Relaxed structures: Pt4Pd5

Hydrostatic pressure was applied to Pt4Pd5. The atoms and the lattice relaxed at each pressure.

Pt4Pd5 (I4/mmm), unstable to distortion according to a learned potential, relaxed in r2SCAN (VASP):
{"group": "I4/mmm", "cell": {"a": 9.982, "c": 2.759}, "sites": [["Pd", "2a", 0, 0, 0], ["Pd", "8h", 0.1659, 0.1659, 0.5], ["Pt", "8i", 0, 0.3319, 0]]}

Pt4Pd5 (I4/mmm), unstable to distortion according to a learned potential, relaxed in PBEsol (VASP):
{"group": "I4/mmm", "cell": {"a": 9.894, "c": 2.735}, "sites": [["Pd", "2a", 0, 0, 0], ["Pd", "8h", 0.166, 0.166, 0.5], ["Pt", "8i", 0, 0.3318, 0]]}

Pt4Pd5 (I4/mmm), at 2 GPa, relaxed in r2SCAN (VASP):
{"group": "I4/mmm", "cell": {"a": 9.947, "c": 2.753}, "sites": [["Pd", "2a", 0, 0, 0], ["Pd", "8h", 0.1659, 0.1659, 0.5], ["Pt", "8i", 0, 0.3318, 0]]}

Pt4Pd5 (I4/mmm), at 2 GPa, relaxed in PBEsol (VASP):
{"group": "I4/mmm", "cell": {"a": 9.863, "c": 2.73}, "sites": [["Pd", "2a", 0, 0, 0], ["Pd", "8h", 0.166, 0.166, 0.5], ["Pt", "8i", 0, 0.3318, 0]]}

Pt4Pd5 (I4/mmm), at 4 GPa, relaxed in r2SCAN (VASP):
{"group": "I4/mmm", "cell": {"a": 9.913, "c": 2.748}, "sites": [["Pd", "2a", 0, 0, 0], ["Pd", "8h", 0.1659, 0.1659, 0.5], ["Pt", "8i", 0, 0.3317, 0]]}

Pt4Pd5 (I4/mmm), at 4 GPa, relaxed in PBEsol (VASP):
{"group": "I4/mmm", "cell": {"a": 9.832, "c": 2.725}, "sites": [["Pd", "2a", 0, 0, 0], ["Pd", "8h", 0.166, 0.166, 0.5], ["Pt", "8i", 0, 0.3317, 0]]}

Pt4Pd5 (I4/mmm), at 6 GPa, relaxed in r2SCAN (VASP):
{"group": "I4/mmm", "cell": {"a": 9.881, "c": 2.743}, "sites": [["Pd", "2a", 0, 0, 0], ["Pd", "8h", 0.166, 0.166, 0.5], ["Pt", "8i", 0, 0.3316, 0]]}

Pt4Pd5 (I4/mmm), at 6 GPa, relaxed in PBEsol (VASP):
{"group": "I4/mmm", "cell": {"a": 9.803, "c": 2.72}, "sites": [["Pd", "2a", 0, 0, 0], ["Pd", "8h", 0.166, 0.166, 0.5], ["Pt", "8i", 0, 0.3316, 0]]}
